Sr2Mn4SnSi3 (Amm2)

Sr2Mn4SnSi3 was modelled from SrMn2Ge2 (I4/mmm) by replacing 75% of the Ge by Si in an ordered pattern, then replacing Ge by Sn.

Method
Structure relaxed by PBEsol in our DFT code. Also run on that structure: the hybrid HSE06 (our DFT code). Relaxed separately: the machine-learned potential PET-OMat-S.

Computing times, on virtual CPUs of a shared AMD EPYC server
Method | k-points | One run
PBEsol (our DFT code) | 6×7×7 | 2.6 min on 1 CPU
r2SCAN (GPAW) | 6×7×7 | not given
HSE06 (our DFT code) | 6×7×7 | 2.4 min on 16 CPUs
HSEsol (our DFT code) | 6×7×7 | 2.5 min on 16 CPUs
PET-OMat-S | n/a | under 1 s on 1 CPU
PBEsol+DMFT (w2dynamics) | 6×6×6 | not given
One run is the wall time to compute the 10-atom cell from scratch, at fixed geometry with those k-points, plus any analysis of its bands, orbitals and charges, which differs between methods. DMFT's k-points and times are for primitive cells, which can have fewer atoms, and one run covers its bands and all the iterations of its loop.

The formation energy's elemental references include antiferromagnetic fcc Mn. HSE06 tends to make a metal's bands too wide and its moments too large, so a GGA is often nearer to measurement. The density of states is a broadened average over interpolated bands, and can be 20% or more from the value at the Fermi level itself. Bulk Sr2Mn4SnSi3 was computed with parallel spins. At its relaxed geometry under PBEsol, the lower of two antiparallel starts ends within 15 meV per magnetic atom, so the true order is left open.

Structure
The crystal is orthorhombic, Amm2 (No. 38), with a = 5.763 Å, b = 5.729 Å, c = 10.956 Å. Its sites are Mn 8f (0.278, 0.269, 0.2445); Si 2a (0, 0, 0.6443), 2b (1/2, 0, 0.1270), 2b (1/2, 0, 0.8803); Sn 2a (0, 0, 0.3632); Sr 2a (0, 0, 0.0079), 2b (1/2, 0, 0.4993).

Properties
Property | PBEsol | HSE06 | PET-OMat-S
Formation energy (eV/atom) | −0.267 | n/a | −0.258
Spin moment per atom (μB) | 0.77 | 1.49 | n/a
Volume per atom (Å³) | 18.08 | n/a | 19.02
Bulk modulus (GPa) | n/a | n/a | 50
Density of states at E_F (states/eV per atom) | 0.52 | 0.31 | n/a

It has no band gap in PBEsol, and the states at the Fermi level are mainly Mn d. It has none in HSE06 or HSEsol either. Dynamical mean-field theory (PBEsol+DMFT in w2dynamics; U = 6 eV and J = 0.76 eV on Mn d) describes the paramagnet at 600 K. Such results depend on U and J. The paramagnet is a bad metal, in which d electrons of Mn scatter too strongly to form quasiparticles, so it has no mass enhancement. It has unscreened d moments of up to 2.2 μB.

Stability
At 0 K, PET-OMat-S finds no imaginary vibration in a supercell of 80 atoms.